Relaxed structures: La2TiMoN4

In La2TiMoN4, one N atom in 16 (next to 3 La, 1 N and 3 Ti) was replaced by C or S. All runs used one cell of 32 atoms, in which the atoms and the lattice relaxed.

C substituting for N (next to 3 La, 1 N and 3 Ti) in La2TiMoN4 (P-6m2), 1 in 16, relaxed in PBEsol (Quantum ESPRESSO):
{"group": "P3m1", "cell": {"a": 6.327, "c": 11.676}, "sites": [["C", "1a", 0, 0, 0.9017], ["La", "1c", "2/3", "1/3", 0.2406], ["La", "1c", "2/3", "1/3", 0.7596], ["La", "3d", 0.1662, 0.3324, 0.2394], ["La", "3d", 0.1682, 0.3364, 0.7608], ["Mo", "1a", 0, 0, 0.5], ["Mo", "3d", 0.0006, 0.5003, 0.499], ["N", "1a", 0, 0, 0.0973], ["N", "1b", "1/3", "2/3", 0.3963], ["N", "1b", "1/3", "2/3", 0.5993], ["N", "3d", 0.001, 0.5005, 0.1025], ["N", "3d", 0.333, 0.1665, 0.3978], ["N", "3d", 0.3334, 0.1667, 0.6019], ["N", "3d", 0.501, 0.0019, 0.8995], ["Ti", "1b", "1/3", "2/3", 0.0008], ["Ti", "3d", 0.3387, 0.1694, 0.0006]]}

S substituting for N (next to 3 La, 1 N and 3 Ti) in La2TiMoN4 (P-6m2), 1 in 16, relaxed in PBEsol (Quantum ESPRESSO):
{"group": "P3m1", "cell": {"a": 6.352, "c": 11.83}, "sites": [["La", "1c", "2/3", "1/3", 0.2487], ["La", "1c", "2/3", "1/3", 0.7649], ["La", "3d", 0.1662, 0.3323, 0.2411], ["La", "3d", 0.1737, 0.3475, 0.747], ["Mo", "1a", 0, 0, 0.4982], ["Mo", "3d", 0.5008, 0.0015, 0.4981], ["N", "1a", 0, 0, 0.1046], ["N", "1b", "1/3", "2/3", 0.3964], ["N", "1b", "1/3", "2/3", 0.5944], ["N", "3d", 0.0018, 0.5009, 0.9], ["N", "3d", 0.3314, 0.1657, 0.3988], ["N", "3d", 0.335, 0.1675, 0.5992], ["N", "3d", 0.5012, 0.0025, 0.1062], ["S", "1a", 0, 0, 0.9014], ["Ti", "1b", "1/3", "2/3", 0.9965], ["Ti", "3d", 0.3581, 0.1791, 0.0079]]}
